Relaxed structures: Ga2SeS

In Ga2SeS, one S atom in 12 (site 4 of 4) was replaced by As or Br. All runs used one cell of 48 atoms, in which the atoms and the lattice relaxed.

Ga2SeS (P3m1), relaxed in r2SCAN+D3(BJ) (GPAW):
{"group": "P3m1", "cell": {"a": 3.673, "c": 31.611}, "sites": [["Ga", "1b", "1/3", "2/3", 0.3396], ["Ga", "1b", "1/3", "2/3", 0.4167], ["Ga", "1b", "1/3", "2/3", 0.8322], ["Ga", "1b", "1/3", "2/3", 0.9091], ["Ga", "1c", "2/3", "1/3", 0.0896], ["Ga", "1c", "2/3", "1/3", 0.1664], ["Ga", "1c", "2/3", "1/3", 0.5823], ["Ga", "1c", "2/3", "1/3", 0.6593], ["S", "1b", "1/3", "2/3", 0.5495], ["S", "1c", "2/3", "1/3", 0.3067], ["S", "1c", "2/3", "1/3", 0.4494], ["S", "1c", "2/3", "1/3", 0.7993], ["Se", "1b", "1/3", "2/3", 0.0516], ["Se", "1b", "1/3", "2/3", 0.2042], ["Se", "1b", "1/3", "2/3", 0.6971], ["Se", "1c", "2/3", "1/3", 0.947]]}

As substituting for S (site 4 of 4) in Ga2SeS (P3m1), 1 in 12, spin-polarized, relaxed in PBE+D3(BJ) (GPAW):
{"group": "P31m", "cell": {"a": 6.435, "c": 31.062}, "sites": [["As", "1a", 0, 0, 0.5431], ["Ga", "1a", 0, 0, 0.3399], ["Ga", "1a", 0, 0, 0.419], ["Ga", "1a", 0, 0, 0.8301], ["Ga", "1a", 0, 0, 0.9091], ["Ga", "2b", "1/3", "2/3", 0.34], ["Ga", "2b", "1/3", "2/3", 0.4192], ["Ga", "2b", "1/3", "2/3", 0.8301], ["Ga", "2b", "1/3", "2/3", 0.9091], ["Ga", "3c", 0, 0.6644, 0.6596], ["Ga", "3c", 0, 0.6667, 0.1676], ["Ga", "3c", 0, 0.6667, 0.0887], ["Ga", "3c", 0, 0.6684, 0.5801], ["S", "2b", "1/3", "2/3", 0.5496], ["S", "3c", 0, 0.6665, 0.3062], ["S", "3c", 0, 0.6666, 0.7965], ["S", "3c", 0, 0.6671, 0.4525], ["Se", "1a", 0, 0, 0.0496], ["Se", "1a", 0, 0, 0.2066], ["Se", "1a", 0, 0, 0.6979], ["Se", "2b", "1/3", "2/3", 0.0496], ["Se", "2b", "1/3", "2/3", 0.2066], ["Se", "2b", "1/3", "2/3", 0.6991], ["Se", "3c", 0, 0.6667, 0.9482]]}

Br substituting for S (site 4 of 4) in Ga2SeS (P3m1), 1 in 12, spin-polarized, relaxed in PBE+D3(BJ) (GPAW) (doubtful):
{"group": "P31m", "cell": {"a": 6.423, "c": 31.405}, "sites": [["Br", "1a", 0, 0, 0.5469], ["Ga", "1a", 0, 0, 0.3373], ["Ga", "1a", 0, 0, 0.4156], ["Ga", "1a", 0, 0, 0.8323], ["Ga", "1a", 0, 0, 0.9104], ["Ga", "2b", "1/3", "2/3", 0.3374], ["Ga", "2b", "1/3", "2/3", 0.4157], ["Ga", "2b", "1/3", "2/3", 0.8323], ["Ga", "2b", "1/3", "2/3", 0.9104], ["Ga", "3c", 0, 0.6276, 0.5845], ["Ga", "3c", 0, 0.6603, 0.6622], ["Ga", "3c", 0, 0.6667, 0.1663], ["Ga", "3c", 0, 0.6667, 0.0884], ["S", "2b", "1/3", "2/3", 0.5463], ["S", "3c", 0, 0.6666, 0.3041], ["S", "3c", 0, 0.6667, 0.4493], ["S", "3c", 0, 0.6667, 0.7986], ["Se", "1a", 0, 0, 0.0495], ["Se", "1a", 0, 0, 0.2051], ["Se", "1a", 0, 0, 0.6984], ["Se", "2b", "1/3", "2/3", 0.0495], ["Se", "2b", "1/3", "2/3", 0.2051], ["Se", "2b", "1/3", "2/3", 0.7018], ["Se", "3c", 0, 0.6666, 0.9491]]}

Br substituting for S (site 4 of 4) in Ga2SeS (P3m1), 1 in 12, spin-polarized, relaxed in r2SCAN+D3(BJ) (GPAW):
{"group": "P31m", "cell": {"a": 6.388, "c": 31.625}, "sites": [["Br", "1a", 0, 0, 0.5477], ["Ga", "1a", 0, 0, 0.3384], ["Ga", "1a", 0, 0, 0.4155], ["Ga", "1a", 0, 0, 0.8326], ["Ga", "1a", 0, 0, 0.9095], ["Ga", "2b", "1/3", "2/3", 0.3385], ["Ga", "2b", "1/3", "2/3", 0.4156], ["Ga", "2b", "1/3", "2/3", 0.8326], ["Ga", "2b", "1/3", "2/3", 0.9095], ["Ga", "3c", 0, 0.6271, 0.5849], ["Ga", "3c", 0, 0.6603, 0.661], ["Ga", "3c", 0, 0.6667, 0.166], ["Ga", "3c", 0, 0.6667, 0.0893], ["S", "2b", "1/3", "2/3", 0.5478], ["S", "3c", 0, 0.6666, 0.306], ["S", "3c", 0, 0.6667, 0.4483], ["S", "3c", 0, 0.6668, 0.7999], ["Se", "1a", 0, 0, 0.0515], ["Se", "1a", 0, 0, 0.2037], ["Se", "1a", 0, 0, 0.6962], ["Se", "2b", "1/3", "2/3", 0.0515], ["Se", "2b", "1/3", "2/3", 0.2037], ["Se", "2b", "1/3", "2/3", 0.6995], ["Se", "3c", 0, 0.6666, 0.9471]]}
